Ge2ZnO3 (C2/m)

This crystal was derived from Sn2ZnO3 (C2/m; itself made from SnO by substitution) by replacing Sn by Ge.

How was it computed?
We optimised the atoms and lattice with plane-wave r2SCAN in VASP, keeping the symmetry. We then ran the hybrid HSE06@PBE (GPAW) on the result. For comparison we relaxed it with PBEsol (GPAW) and the machine-learned potential SevenNet-l3i5.

Computing times, on virtual CPUs of a shared Intel Xeon server
Method | k-points | One run
r2SCAN (VASP) | 7×7×4 | not given
PBEsol (GPAW) | 7×7×4 | 3.7 min on 6 CPUs
HSE06@PBE (GPAW) | 4×4×2 | 4.8 min on 4 CPUs
SevenNet-l3i5 | n/a | under 1 s on 1 CPU
One run is the wall time to compute the 12-atom cell from scratch, at fixed geometry with those k-points, plus any analysis of its bands, orbitals and charges, which differs between methods.

A machine-learned potential finds that this structure, once disturbed, distorts and gains at least 108 meV per atom.

Where are the atoms?
data_Ge2ZnO3
_symmetry_space_group_name_H-M 'C2/m'
_symmetry_Int_Tables_number 12
_cell_length_a 8.75
_cell_length_b 5.131
_cell_length_c 7.897
_cell_angle_alpha 90
_cell_angle_beta 112.64
_cell_angle_gamma 90
loop_
_atom_site_label
_atom_site_fract_x
_atom_site_fract_y
_atom_site_fract_z
O1 0 0.2351 0
O2 0.131 0.2411 0.3477
Zn1 0.6754 0 0.1619
Ge1 0.0315 0 0.8207
Ge2 0.3335 0 0.4458

Zn has 1 Ge at 2.52 and 4 O at 2.08 to 2.12 Å.

What does the calculation predict?
Method | Band gap (eV) | Formation energy (eV/atom) | Volume per atom (Å³) | Harmonic-mean hole mass (m_e)
r2SCAN | 2.28 | −1.251 | 13.63 | 1.20
HSE06@PBE | 2.85 | n/a | n/a | n/a
PBEsol | 1.88 | −1.199 | 13.60 | n/a
SevenNet-l3i5 | n/a | −1.166 | 14.88 | n/a

In r2SCAN the gap is indirect; the valence edge is mainly O p and Ge s.

What is known of its stability?
At 0 K, SevenNet-l3i5 finds it unstable, with imaginary vibration at the zone centre (down to 126i cm⁻¹).